Relaxed structures: CdZn3SeTe3

In CdZn3SeTe3, one Cd atom in 4 was replaced by Ga or In. All runs used one cell of 32 atoms, in which the atoms and the lattice relaxed.

CdZn3SeTe3 (R3m), relaxed in r2SCAN (our DFT code):
{"group": "R3m", "cell": {"a": 4.328, "c": 42.352}, "sites": [["Cd", "3a", 0, 0, 0.1282], ["Se", "3a", 0, 0, 0.8162], ["Te", "3a", 0, 0, 0.0613], ["Te", "3a", 0, 0, 0.3113], ["Te", "3a", 0, 0, 0.5614], ["Zn", "3a", 0, 0, 0.3737], ["Zn", "3a", 0, 0, 0.6238], ["Zn", "3a", 0, 0, 0.8741]]}

CdZn3SeTe3 (R3m), relaxed in PBEsol (our DFT code):
{"group": "R3m", "cell": {"a": 4.294, "c": 42.0}, "sites": [["Cd", "3a", 0, 0, 0.1281], ["Se", "3a", 0, 0, 0.816], ["Te", "3a", 0, 0, 0.0613], ["Te", "3a", 0, 0, 0.3113], ["Te", "3a", 0, 0, 0.5614], ["Zn", "3a", 0, 0, 0.3738], ["Zn", "3a", 0, 0, 0.6239], ["Zn", "3a", 0, 0, 0.8741]]}

CdZn3SeTe3 (R3m), relaxed in BEEF-vdW (VASP):
{"group": "R3m", "cell": {"a": 4.409, "c": 43.148}, "sites": [["Cd", "3a", 0, 0, 0.8719], ["Se", "3a", 0, 0, 0.1838], ["Te", "3a", 0, 0, 0.4386], ["Te", "3a", 0, 0, 0.6886], ["Te", "3a", 0, 0, 0.9387], ["Zn", "3a", 0, 0, 0.1259], ["Zn", "3a", 0, 0, 0.3762], ["Zn", "3a", 0, 0, 0.6262]]}

Ga substituting for Cd in CdZn3SeTe3 (R3m), 1 in 4, relaxed in r2SCAN (our DFT code):
{"group": "R3m", "cell": {"a": 8.657, "c": 42.296}, "sites": [["Cd", "9b", 0.0006, 0.5003, 0.1282], ["Ga", "3a", 0, 0, 0.1295], ["Se", "3a", 0, 0, 0.8161], ["Se", "9b", 0.0066, 0.5033, 0.8155], ["Te", "3a", 0, 0, 0.0627], ["Te", "3a", 0, 0, 0.3112], ["Te", "3a", 0, 0, 0.5609], ["Te", "9b", 0.0001, 0.5, 0.5613], ["Te", "9b", 0.0002, 0.5001, 0.0613], ["Te", "9b", 0.1667, 0.3334, 0.6447], ["Zn", "3a", 0, 0, 0.3737], ["Zn", "3a", 0, 0, 0.6236], ["Zn", "3a", 0, 0, 0.874], ["Zn", "9b", 0.0003, 0.5002, 0.6239], ["Zn", "9b", 0.0008, 0.5004, 0.8738], ["Zn", "9b", 0.1672, 0.3343, 0.7073]]}

Ga substituting for Cd in CdZn3SeTe3 (R3m), 1 in 4, relaxed in PBEsol (our DFT code):
{"group": "R3m", "cell": {"a": 8.592, "c": 41.954}, "sites": [["Cd", "9b", 0.1667, 0.3335, 0.2052], ["Ga", "3a", 0, 0, 0.8707], ["Se", "3a", 0, 0, 0.184], ["Se", "9b", 0.1701, 0.3402, 0.518], ["Te", "3a", 0, 0, 0.4392], ["Te", "3a", 0, 0, 0.6887], ["Te", "3a", 0, 0, 0.9372], ["Te", "9b", 0.0001, 0.5, 0.6886], ["Te", "9b", 0.1667, 0.3334, 0.7719], ["Te", "9b", 0.1668, 0.3335, 0.272], ["Zn", "3a", 0, 0, 0.1259], ["Zn", "3a", 0, 0, 0.3764], ["Zn", "3a", 0, 0, 0.6262], ["Zn", "9b", 0.0008, 0.5004, 0.6259], ["Zn", "9b", 0.1668, 0.3337, 0.7094], ["Zn", "9b", 0.1672, 0.3343, 0.4595]]}

Ga substituting for Cd in CdZn3SeTe3 (R3m), 1 in 4, relaxed in BEEF-vdW (VASP):
{"group": "R3m", "cell": {"a": 8.821, "c": 43.142}, "sites": [["Cd", "9b", 0.1668, 0.3336, 0.2052], ["Ga", "3a", 0, 0, 0.8707], ["Se", "3a", 0, 0, 0.1839], ["Se", "9b", 0.17, 0.3401, 0.5177], ["Te", "3a", 0, 0, 0.439], ["Te", "3a", 0, 0, 0.6887], ["Te", "3a", 0, 0, 0.9374], ["Te", "9b", 0.0002, 0.5001, 0.6886], ["Te", "9b", 0.1667, 0.3333, 0.2721], ["Te", "9b", 0.1667, 0.3334, 0.7719], ["Zn", "3a", 0, 0, 0.126], ["Zn", "3a", 0, 0, 0.3763], ["Zn", "3a", 0, 0, 0.6262], ["Zn", "9b", 0.0009, 0.5005, 0.6261], ["Zn", "9b", 0.1667, 0.3334, 0.7095], ["Zn", "9b", 0.167, 0.334, 0.4594]]}

In substituting for Cd in CdZn3SeTe3 (R3m), 1 in 4, relaxed in r2SCAN (our DFT code):
{"group": "R3m", "cell": {"a": 8.687, "c": 42.595}, "sites": [["Cd", "9b", 0.1675, 0.3349, 0.4612], ["In", "3a", 0, 0, 0.1288], ["Se", "3a", 0, 0, 0.8163], ["Se", "9b", 0.1709, 0.3418, 0.1503], ["Te", "3a", 0, 0, 0.0592], ["Te", "3a", 0, 0, 0.3113], ["Te", "3a", 0, 0, 0.5621], ["Te", "9b", 0.0001, 0.5001, 0.5615], ["Te", "9b", 0.0005, 0.5003, 0.311], ["Te", "9b", 0.1668, 0.3335, 0.3945], ["Zn", "3a", 0, 0, 0.3736], ["Zn", "3a", 0, 0, 0.6239], ["Zn", "3a", 0, 0, 0.8741], ["Zn", "9b", 0.0001, 0.5001, 0.6238], ["Zn", "9b", 0.0019, 0.501, 0.3731], ["Zn", "9b", 0.1675, 0.3349, 0.2081]]}

In substituting for Cd in CdZn3SeTe3 (R3m), 1 in 4, relaxed in PBEsol (our DFT code):
{"group": "R3m", "cell": {"a": 8.62, "c": 42.234}, "sites": [["Cd", "9b", 0.1678, 0.3356, 0.461], ["In", "3a", 0, 0, 0.1287], ["Se", "3a", 0, 0, 0.8162], ["Se", "9b", 0.1708, 0.3415, 0.1501], ["Te", "3a", 0, 0, 0.0594], ["Te", "3a", 0, 0, 0.3113], ["Te", "3a", 0, 0, 0.5619], ["Te", "9b", 0.0002, 0.5001, 0.5616], ["Te", "9b", 0.0003, 0.5002, 0.3111], ["Te", "9b", 0.1667, 0.3334, 0.3945], ["Zn", "3a", 0, 0, 0.3736], ["Zn", "3a", 0, 0, 0.6239], ["Zn", "3a", 0, 0, 0.8741], ["Zn", "9b", 0.0001, 0.5, 0.6239], ["Zn", "9b", 0.0024, 0.5012, 0.3732], ["Zn", "9b", 0.1672, 0.3344, 0.2081]]}

In substituting for Cd in CdZn3SeTe3 (R3m), 1 in 4, relaxed in BEEF-vdW (VASP):
{"group": "R3m", "cell": {"a": 8.853, "c": 43.407}, "sites": [["Cd", "9b", 0.1675, 0.335, 0.4611], ["In", "3a", 0, 0, 0.1286], ["Se", "3a", 0, 0, 0.8162], ["Se", "9b", 0.1701, 0.3402, 0.1503], ["Te", "3a", 0, 0, 0.0594], ["Te", "3a", 0, 0, 0.3113], ["Te", "3a", 0, 0, 0.5619], ["Te", "9b", 0.0003, 0.5002, 0.5616], ["Te", "9b", 0.0005, 0.5002, 0.3111], ["Te", "9b", 0.1667, 0.3334, 0.3945], ["Zn", "3a", 0, 0, 0.3736], ["Zn", "3a", 0, 0, 0.6237], ["Zn", "3a", 0, 0, 0.8741], ["Zn", "9b", 0.0001, 0.5001, 0.6239], ["Zn", "9b", 0.0022, 0.5011, 0.3732], ["Zn", "9b", 0.1671, 0.3343, 0.2082]]}
